Relaxed structures: WMo

In WMo, every Mo atom was replaced by Nb or Re. Each began in the structure of WMo, and the atoms and the lattice relaxed within its symmetry.

WMo (Pm-3m), relaxed in PBEsol (GPAW):
{"group": "Pm-3m", "cell": {"a": 3.141}, "sites": [["Mo", "1a", 0, 0, 0], ["W", "1b", 0.5, 0.5, 0.5]]}

WMo (Pm-3m), relaxed in LDA (VASP):
{"group": "Pm-3m", "cell": {"a": 3.128}, "sites": [["Mo", "1a", 0, 0, 0], ["W", "1b", 0.5, 0.5, 0.5]]}

WMo (Pm-3m), relaxed in SCAN (VASP):
{"group": "Pm-3m", "cell": {"a": 3.146}, "sites": [["Mo", "1a", 0, 0, 0], ["W", "1b", 0.5, 0.5, 0.5]]}

WNb (Pm-3m), relaxed in PBEsol (GPAW):
{"group": "Pm-3m", "cell": {"a": 3.203}, "sites": [["Nb", "1a", 0, 0, 0], ["W", "1b", 0.5, 0.5, 0.5]]}

WRe (Pm-3m), relaxed in PBEsol (GPAW):
{"group": "Pm-3m", "cell": {"a": 3.118}, "sites": [["Re", "1a", 0, 0, 0], ["W", "1b", 0.5, 0.5, 0.5]]}

WRe (Pm-3m), relaxed in LDA (VASP):
{"group": "Pm-3m", "cell": {"a": 3.109}, "sites": [["Re", "1a", 0, 0, 0], ["W", "1b", 0.5, 0.5, 0.5]]}

WRe (Pm-3m), relaxed in SCAN (VASP):
{"group": "Pm-3m", "cell": {"a": 3.111}, "sites": [["Re", "1a", 0, 0, 0], ["W", "1b", 0.5, 0.5, 0.5]]}

WRe (Pm-3m), relaxed in PBE (SIESTA):
{"group": "Pm-3m", "cell": {"a": 3.153}, "sites": [["Re", "1a", 0, 0, 0], ["W", "1b", 0.5, 0.5, 0.5]]}

WNb (Pm-3m), held on the lattice of WMo, relaxed in PBEsol (GPAW):
{"group": "Pm-3m", "cell": {"a": 3.141}, "sites": [["Nb", "1a", 0, 0, 0], ["W", "1b", 0.5, 0.5, 0.5]]}

WNb (Pm-3m), held on the lattice of WMo, relaxed in LDA (VASP):
{"group": "Pm-3m", "cell": {"a": 3.128}, "sites": [["Nb", "1a", 0, 0, 0], ["W", "1b", 0.5, 0.5, 0.5]]}
